Relaxed structures: NiAu4Ag

Shear strain was applied to NiAu4Ag between [100] and [001]. The strain is the decrease of the right angle between them, in hundredths of a radian. Only the atoms relaxed in the strained cells.

NiAu4Ag (P4/mmm), relaxed in BEEF-vdW (VASP):
{"group": "P4/mmm", "cell": {"a": 2.983, "c": 11.672}, "sites": [["Ag", "1d", 0.5, 0.5, 0.5], ["Au", "2g", 0, 0, 0.3221], ["Au", "2h", 0.5, 0.5, 0.1419], ["Ni", "1a", 0, 0, 0]]}

NiAu4Ag (P4/mmm), relaxed in HSE06 (our DFT code):
{"group": "P4/mmm", "cell": {"a": 2.941, "c": 11.342}, "sites": [["Ag", "1d", 0.5, 0.5, 0.5], ["Au", "2g", 0, 0, 0.3211], ["Au", "2h", 0.5, 0.5, 0.1424], ["Ni", "1a", 0, 0, 0]]}

NiAu4Ag (P4/mmm), relaxed in LDA (SIESTA):
{"group": "P4/mmm", "cell": {"a": 2.888, "c": 11.199}, "sites": [["Ag", "1d", 0.5, 0.5, 0.5], ["Au", "2g", 0, 0, 0.3238], ["Au", "2h", 0.5, 0.5, 0.143], ["Ni", "1a", 0, 0, 0]]}

NiAu4Ag (P4/mmm), +1.5% shear strain between [100] and [001], relaxed in r2SCAN (our DFT code):
{"group": "P2/m", "cell": {"a": 2.903, "b": 2.903, "c": 11.591, "beta": 90.86}, "sites": [["Ag", "1h", 0.5, 0.5, 0.5], ["Au", "2m", 0.0019, 0, 0.3228], ["Au", "2n", 0.4958, 0.5, 0.8577], ["Ni", "1a", 0, 0, 0]]}

NiAu4Ag (P4/mmm), +1.5% shear strain between [100] and [001], relaxed in PBEsol (our DFT code):
{"group": "P2/m", "cell": {"a": 2.864, "b": 2.863, "c": 11.566, "beta": 90.86}, "sites": [["Ag", "1h", 0.5, 0.5, 0.5], ["Au", "2m", 0.0022, 0, 0.3235], ["Au", "2n", 0.496, 0.5, 0.856], ["Ni", "1a", 0, 0, 0]]}

NiAu4Ag (P4/mmm), +1.5% shear strain between [100] and [001], relaxed in BEEF-vdW (VASP):
{"group": "P2/m", "cell": {"a": 2.982, "b": 2.982, "c": 11.674, "beta": 90.86}, "sites": [["Ag", "1h", 0.5, 0.5, 0.5], ["Au", "2m", 0.0019, 0, 0.3222], ["Au", "2n", 0.4963, 0.5, 0.858], ["Ni", "1a", 0, 0, 0]]}

NiAu4Ag (P4/mmm), +1.5% shear strain between [100] and [001], relaxed in HSE06 (our DFT code):
{"group": "P2/m", "cell": {"a": 2.94, "b": 2.94, "c": 11.348, "beta": 90.86}, "sites": [["Ag", "1h", 0.5, 0.5, 0.5], ["Au", "2m", 0.0024, 0, 0.3211], ["Au", "2n", 0.4968, 0.5, 0.8576], ["Ni", "1a", 0, 0, 0]]}

NiAu4Ag (P4/mmm), +1.5% shear strain between [100] and [001], relaxed in LDA (SIESTA):
{"group": "P2/m", "cell": {"a": 2.888, "b": 2.888, "c": 11.199, "beta": 90.86}, "sites": [["Ag", "1h", 0.5, 0.5, 0.5], ["Au", "2m", 0.0025, 0, 0.3237], ["Au", "2n", 0.4971, 0.5, 0.8571], ["Ni", "1a", 0, 0, 0]]}

NiAu4Ag (P4/mmm), +3% shear strain between [100] and [001], relaxed in r2SCAN (our DFT code):
{"group": "P2/m", "cell": {"a": 2.903, "b": 2.903, "c": 11.592, "beta": 91.72}, "sites": [["Ag", "1h", 0.5, 0.5, 0.5], ["Au", "2m", 0.0037, 0, 0.3228], ["Au", "2n", 0.4915, 0.5, 0.8578], ["Ni", "1a", 0, 0, 0]]}

NiAu4Ag (P4/mmm), +3% shear strain between [100] and [001], relaxed in PBEsol (our DFT code):
{"group": "P2/m", "cell": {"a": 2.864, "b": 2.863, "c": 11.567, "beta": 91.72}, "sites": [["Ag", "1h", 0.5, 0.5, 0.5], ["Au", "2m", 0.0045, 0, 0.3234], ["Au", "2n", 0.4919, 0.5, 0.8561], ["Ni", "1a", 0, 0, 0]]}

NiAu4Ag (P4/mmm), +3% shear strain between [100] and [001], relaxed in BEEF-vdW (VASP):
{"group": "P2/m", "cell": {"a": 2.983, "b": 2.982, "c": 11.675, "beta": 91.72}, "sites": [["Ag", "1h", 0.5, 0.5, 0.5], ["Au", "2m", 0.0038, 0, 0.3221], ["Au", "2n", 0.4926, 0.5, 0.8581], ["Ni", "1a", 0, 0, 0]]}

NiAu4Ag (P4/mmm), +3% shear strain between [100] and [001], relaxed in HSE06 (our DFT code):
{"group": "P2/m", "cell": {"a": 2.94, "b": 2.94, "c": 11.349, "beta": 91.72}, "sites": [["Ag", "1h", 0.5, 0.5, 0.5], ["Au", "2m", 0.0047, 0, 0.3211], ["Au", "2n", 0.4936, 0.5, 0.8577], ["Ni", "1a", 0, 0, 0]]}

NiAu4Ag (P4/mmm), +3% shear strain between [100] and [001], relaxed in LDA (SIESTA):
{"group": "P2/m", "cell": {"a": 2.888, "b": 2.888, "c": 11.2, "beta": 91.72}, "sites": [["Ag", "1h", 0.5, 0.5, 0.5], ["Au", "2m", 0.0038, 0, 0.3237], ["Au", "2n", 0.4939, 0.5, 0.8572], ["Ni", "1a", 0, 0, 0]]}

NiAu4Ag (P4/mmm), +4.5% shear strain between [100] and [001], relaxed in r2SCAN (our DFT code):
{"group": "P2/m", "cell": {"a": 2.904, "b": 2.903, "c": 11.593, "beta": 92.58}, "sites": [["Ag", "1h", 0.5, 0.5, 0.5], ["Au", "2m", 0.0056, 0, 0.3228], ["Au", "2n", 0.4873, 0.5, 0.8579], ["Ni", "1a", 0, 0, 0]]}

NiAu4Ag (P4/mmm), +4.5% shear strain between [100] and [001], relaxed in PBEsol (our DFT code):
{"group": "P2/m", "cell": {"a": 2.864, "b": 2.863, "c": 11.568, "beta": 92.58}, "sites": [["Ag", "1h", 0.5, 0.5, 0.5], ["Au", "2m", 0.0067, 0, 0.3234], ["Au", "2n", 0.4878, 0.5, 0.8563], ["Ni", "1a", 0, 0, 0]]}

NiAu4Ag (P4/mmm), +4.5% shear strain between [100] and [001], relaxed in BEEF-vdW (VASP):
{"group": "P2/m", "cell": {"a": 2.983, "b": 2.982, "c": 11.677, "beta": 92.58}, "sites": [["Ag", "1h", 0.5, 0.5, 0.5], ["Au", "2m", 0.0057, 0, 0.322], ["Au", "2n", 0.4888, 0.5, 0.8583], ["Ni", "1a", 0, 0, 0]]}

NiAu4Ag (P4/mmm), +4.5% shear strain between [100] and [001], relaxed in HSE06 (our DFT code):
{"group": "P2/m", "cell": {"a": 2.941, "b": 2.94, "c": 11.35, "beta": 92.58}, "sites": [["Ag", "1h", 0.5, 0.5, 0.5], ["Au", "2m", 0.0071, 0, 0.3211], ["Au", "2n", 0.4902, 0.5, 0.8578], ["Ni", "1a", 0, 0, 0]]}

NiAu4Ag (P4/mmm), +4.5% shear strain between [100] and [001], relaxed in LDA (SIESTA):
{"group": "P2/m", "cell": {"a": 2.889, "b": 2.888, "c": 11.202, "beta": 92.58}, "sites": [["Ag", "1h", 0.5, 0.5, 0.5], ["Au", "2m", 0.0054, 0, 0.3236], ["Au", "2n", 0.4907, 0.5, 0.8573], ["Ni", "1a", 0, 0, 0]]}
